Ta2Ge3 (C2/m)

This crystal was derived from Ta2Al3 (C2/m) by replacing Al by Ge.

How was it computed?
r2SCAN: meta-GGA DFT (VASP), gave the structure
PBEsol: plane-wave DFT (GPAW), relaxed for itself
MACE-MPA-0: machine-learned potential, relaxed for itself

Computing times, on virtual CPUs of a shared Intel Xeon server
Method | k-points | One run
r2SCAN (VASP) | 11×11×8 | not given
r2SCAN (GPAW) | 11×11×8 | 4.3 min on 8 CPUs
PBEsol (GPAW) | 11×11×8 | 2.6 min on 4 CPUs
MACE-MPA-0 | n/a | under 1 s on 1 CPU
One run is the wall time to compute the 5-atom cell from scratch, at fixed geometry with those k-points, plus any analysis of its bands, orbitals and charges, which differs between methods.

The density of states is a broadened average over interpolated bands, and can be 20% or more from the value at the Fermi level itself.

Where are the atoms?
The crystal is monoclinic (C2/m). Its primitive cell in extended XYZ format, in Å:
5
Lattice="4.9122 -1.8126 -0.0228 4.9122 1.8126 -0.0228 -4.5957 0 4.6499" pbc="T T T"
Ge 0 0 0
Ge -1.585 0 3.583
Ge 6.814 0 1.021
Ta 1.245 0 3.048
Ta 3.983 0 1.556

What does the calculation predict?
Property | Method and value
Formation energy (eV/atom) | r2SCAN gives −0.071, PBEsol gives −0.188, MACE-MPA-0 gives −0.124
Volume per atom (Å³) | r2SCAN gives 16.48, PBEsol gives 16.25, MACE-MPA-0 gives 16.66
Bulk modulus (GPa) | MACE-MPA-0 gives 186
Density of states at E_F (states/eV per atom) | r2SCAN gives 0.26, PBEsol gives 0.30

It has no band gap in r2SCAN, and the states at the Fermi level are mainly Ta d.

What is known of its stability?
At 0 K, MACE-MPA-0 finds no imaginary vibration in a supercell of 40 atoms.